Relaxed structures: MgZnO2

The crystal structure of MgZnO2 was changed from Pmn21 to P3m1 or R-3m. The composition was held, and the atoms and the lattice relaxed within each structure's symmetry.

MgZnO2 (Pmn21), relaxed in PBE (VASP):
{"group": "Pmn2_1", "cell": {"a": 3.271, "b": 6.509, "c": 4.614}, "sites": [["Mg", "2a", 0, 0.3738, 0.9954], ["O", "2a", 0, 0.1271, 0.2489], ["O", "2a", 0, 0.6201, 0.2519], ["Zn", "2a", 0, 0.873, 0.0038]]}
